Relaxed structures: Cu2STe

Hydrostatic pressure was applied to Cu2STe. The atoms and the lattice relaxed at each pressure.

Cu2STe (R3m), relaxed in r2SCAN (VASP):
{"group": "R3m", "cell": {"a": 3.772, "c": 60.273}, "sites": [["Cu", "3a", 0, 0, 0.0061], ["Cu", "3a", 0, 0, 0.2749], ["Cu", "3a", 0, 0, 0.3867], ["Cu", "3a", 0, 0, 0.4973], ["Cu", "3a", 0, 0, 0.7675], ["Cu", "3a", 0, 0, 0.8949], ["S", "3a", 0, 0, 0.2385], ["S", "3a", 0, 0, 0.349], ["S", "3a", 0, 0, 0.7311], ["Te", "3a", 0, 0, 0.4559], ["Te", "3a", 0, 0, 0.8515], ["Te", "3a", 0, 0, 0.9632]]}

Cu2STe (R3m), at 1.5 GPa, relaxed in r2SCAN (VASP):
{"group": "R3m", "cell": {"a": 3.738, "c": 60.144}, "sites": [["Cu", "3a", 0, 0, 0.006], ["Cu", "3a", 0, 0, 0.2749], ["Cu", "3a", 0, 0, 0.3866], ["Cu", "3a", 0, 0, 0.4972], ["Cu", "3a", 0, 0, 0.7674], ["Cu", "3a", 0, 0, 0.8948], ["S", "3a", 0, 0, 0.2386], ["S", "3a", 0, 0, 0.3491], ["S", "3a", 0, 0, 0.7311], ["Te", "3a", 0, 0, 0.4559], ["Te", "3a", 0, 0, 0.8517], ["Te", "3a", 0, 0, 0.9634]]}

Cu2STe (R3m), at 1.5 GPa, relaxed in PBEsol (VASP):
{"group": "R3m", "cell": {"a": 3.68, "c": 60.35}, "sites": [["Cu", "3a", 0, 0, 0.1054], ["Cu", "3a", 0, 0, 0.233], ["Cu", "3a", 0, 0, 0.5031], ["Cu", "3a", 0, 0, 0.6136], ["Cu", "3a", 0, 0, 0.7253], ["Cu", "3a", 0, 0, 0.9941], ["S", "3a", 0, 0, 0.269], ["S", "3a", 0, 0, 0.6507], ["S", "3a", 0, 0, 0.7612], ["Te", "3a", 0, 0, 0.0362], ["Te", "3a", 0, 0, 0.1478], ["Te", "3a", 0, 0, 0.5439]]}

Cu2STe (R3m), at 3 GPa, relaxed in r2SCAN (VASP):
{"group": "R3m", "cell": {"a": 3.705, "c": 60.077}, "sites": [["Cu", "3a", 0, 0, 0.1054], ["Cu", "3a", 0, 0, 0.2327], ["Cu", "3a", 0, 0, 0.5029], ["Cu", "3a", 0, 0, 0.6135], ["Cu", "3a", 0, 0, 0.7251], ["Cu", "3a", 0, 0, 0.9941], ["S", "3a", 0, 0, 0.2689], ["S", "3a", 0, 0, 0.6508], ["S", "3a", 0, 0, 0.7613], ["Te", "3a", 0, 0, 0.0365], ["Te", "3a", 0, 0, 0.1481], ["Te", "3a", 0, 0, 0.544]]}

Cu2STe (R3m), at 3 GPa, relaxed in PBEsol (VASP):
{"group": "R3m", "cell": {"a": 3.647, "c": 60.328}, "sites": [["Cu", "3a", 0, 0, 0.1056], ["Cu", "3a", 0, 0, 0.2331], ["Cu", "3a", 0, 0, 0.5032], ["Cu", "3a", 0, 0, 0.6137], ["Cu", "3a", 0, 0, 0.7253], ["Cu", "3a", 0, 0, 0.9943], ["S", "3a", 0, 0, 0.2689], ["S", "3a", 0, 0, 0.6506], ["S", "3a", 0, 0, 0.761], ["Te", "3a", 0, 0, 0.0361], ["Te", "3a", 0, 0, 0.1477], ["Te", "3a", 0, 0, 0.5439]]}

Cu2STe (R3m), at 4.5 GPa, relaxed in r2SCAN (VASP):
{"group": "R3m", "cell": {"a": 3.674, "c": 60.034}, "sites": [["Cu", "3a", 0, 0, 0.0058], ["Cu", "3a", 0, 0, 0.2749], ["Cu", "3a", 0, 0, 0.3864], ["Cu", "3a", 0, 0, 0.497], ["Cu", "3a", 0, 0, 0.7672], ["Cu", "3a", 0, 0, 0.8945], ["S", "3a", 0, 0, 0.2389], ["S", "3a", 0, 0, 0.3492], ["S", "3a", 0, 0, 0.7311], ["Te", "3a", 0, 0, 0.4561], ["Te", "3a", 0, 0, 0.852], ["Te", "3a", 0, 0, 0.9637]]}

Cu2STe (R3m), at 4.5 GPa, relaxed in PBEsol (VASP):
{"group": "R3m", "cell": {"a": 3.616, "c": 60.313}, "sites": [["Cu", "3a", 0, 0, 0.1058], ["Cu", "3a", 0, 0, 0.2332], ["Cu", "3a", 0, 0, 0.5033], ["Cu", "3a", 0, 0, 0.6138], ["Cu", "3a", 0, 0, 0.7253], ["Cu", "3a", 0, 0, 0.9944], ["S", "3a", 0, 0, 0.2688], ["S", "3a", 0, 0, 0.6505], ["S", "3a", 0, 0, 0.7609], ["Te", "3a", 0, 0, 0.0359], ["Te", "3a", 0, 0, 0.1475], ["Te", "3a", 0, 0, 0.5438]]}
